Trigonal KNaAg2Te2 from first principles

The starting structure is a calculated one from the Alexandria database (agm004744476).

Structure relaxed by r2SCAN in the program VASP. Also run on that structure: the hybrid HSE06 (VASP). Relaxed separately: PBEsol (VASP) and the machine-learned potential MACE-MPA-0.

Computing times, on virtual CPUs of a shared AMD EPYC server
Method | k-points | One run
r2SCAN (VASP) | 7×7×3 | not given
r2SCAN (GPAW) | 7×7×3 | 2 min on 2 CPUs
PBEsol (VASP) | 7×7×3 | not given
r2SCAN+rVV10 (VASP) | 7×7×3 | not given
HLE17 (VASP) | 7×7×3 | not given
r2SCANh (VASP) | 4×4×2 | not given
HSE06 (VASP) | 4×4×2 | not given
MACE-MPA-0 | n/a | under 1 s on 1 CPU
One run is the wall time to compute the 6-atom cell from scratch, at fixed geometry with those k-points, plus any analysis of its bands, orbitals and charges, which differs between methods.

Spin-orbit coupling is left out of the properties listed below, though the crystal holds Te.

The crystal is trigonal (P-3m1). Its primitive cell in JSON:
{"lattice_angstrom": [[4.7784, 0.0, 0.0], [-2.3892, 4.1382, 0.0], [0.0, 0.0, 8.6805]], "species": ["Na", "K", "Ag", "Ag", "Te", "Te"], "fractional": [[0.0, 0.0, 0.5], [0.0, 0.0, 0.0], [0.3333, 0.6667, 0.303], [0.6667, 0.3333, 0.697], [0.3333, 0.6667, 0.7285], [0.6667, 0.3333, 0.2715]]}

Property | r2SCAN | HSE06 | PBEsol | MACE-MPA-0
Band gap (eV) | 0.93 | 1.31 | 0.43 | n/a
Formation energy (eV/atom) | −0.710 | n/a | −0.559 | −0.626
Volume per atom (Å³) | 28.61 | n/a | 27.71 | 29.19
Bulk modulus (GPa) | n/a | n/a | 27 | 26
Harmonic-mean electron mass (m_e) | 0.108 | n/a | 0.061 | n/a
Harmonic-mean hole mass (m_e) | 0.19 | n/a | 0.12 | n/a
Shear modulus (GPa) | n/a | n/a | 15 | 13
Debye temperature from elasticity (K) | n/a | n/a | 183 | 172

In r2SCAN the gap is direct; the valence edge is mainly Te p and Ag d; the conduction edge is mainly Ag s and Te s.

At 0 K, PBEsol finds no imaginary vibration at the zone centre.